Hexagonal Sr2PtCuAs2 from first principles

This crystal was modelled from Sr2PdCuAs2 (P-6m2) by replacing Pd by Pt.

r2SCAN: meta-GGA DFT (our DFT code), gave the structure
HSE06: hybrid DFT (our DFT code), relaxed for itself

Computing times, on virtual CPUs of a shared AMD EPYC server
Method | k-points | One run
r2SCAN (our DFT code) | 11×11×5 | 56 s on 1 CPU
SCAN (GPAW) | 11×11×5 | not given
HSE06 (our DFT code) | 10×10×5 | 41 s on 8 CPUs
One run is the wall time to compute the 6-atom cell from scratch, at fixed geometry with those k-points, plus any analysis of its bands, orbitals and charges, which differs between methods.

The plasma energy is the unscreened one, from the bands' slopes on the Fermi surface, which was sampled on a fine grid of its own, and not on the k-mesh. It is not the plasmon's energy, which is shifted by transitions between bands. Among metals that have been measured, Drude fits to optical data mostly come within 10% of such values for simple and noble metals. They are up to about 40% lower for transition metals and their compounds, and lower still for strongly correlated ones. The mean over directions is a root mean square, and can be far from the value in any one direction: here the values in the basal plane and along c differ by a factor of up to 7.9. In so anisotropic a metal, the value for the direction that conducts least is rough, and can be off twofold or more. Spin-orbit coupling can matter with Pt: in tests on metals with 5d elements, it lowered the plasma energy by 5% typically and 17% at most. The resistivity is only the part that phonons cause in a perfect, ordered crystal, by the Boltzmann equation with harmonic phonons and no thermal expansion. In tests, half of 74 compounds measured 1.1 to 2 times r2SCAN's value, or 1.2 to 2.1 times PBEsol's, in part from their defects. A quarter measured more, carbides often several times as much, and a few about a third less than was computed. Spin-orbit coupling is left out, and can matter with Pt: in tests with Ta, W, Re, Ir and Pt, leaving it out put the resistivity 4 to 36% low. The mean over directions is the inverse of the mean conductivity, and is near a polycrystal's value. HSE06 tends to make a metal's bands too wide and its moments too large, so a GGA is often nearer to measurement.

Formation energy (eV/atom): r2SCAN gives −1.059, HSE06 gives −1.042
Volume per atom (Å³): r2SCAN gives 23.10, HSE06 gives 23.22
Resistivity from phonons at 300 K (mean over directions), in μΩ cm: r2SCAN gives 41.1
Drude plasma energy (mean over directions), in eV: r2SCAN gives 3.62

It has no band gap in r2SCAN, and the states at the Fermi level are mainly As p and Pt d. It has none in HSE06 either.

At 0 K, r2SCAN finds no imaginary vibration in a supercell of 192 atoms.

data_Sr2PtCuAs2
_symmetry_space_group_name_H-M 'P-6m2'
_symmetry_Int_Tables_number 187
_cell_length_a 4.248
_cell_length_b 4.248
_cell_length_c 8.871
_cell_angle_alpha 90
_cell_angle_beta 90
_cell_angle_gamma 120
loop_
_atom_site_label
_atom_site_fract_x
_atom_site_fract_y
_atom_site_fract_z
Cu1 0.6667 0.3333 0.5
As1 0.3333 0.6667 0.5
As2 0.6667 0.3333 0
Sr1 0 0 0.2495
Pt1 0.3333 0.6667 0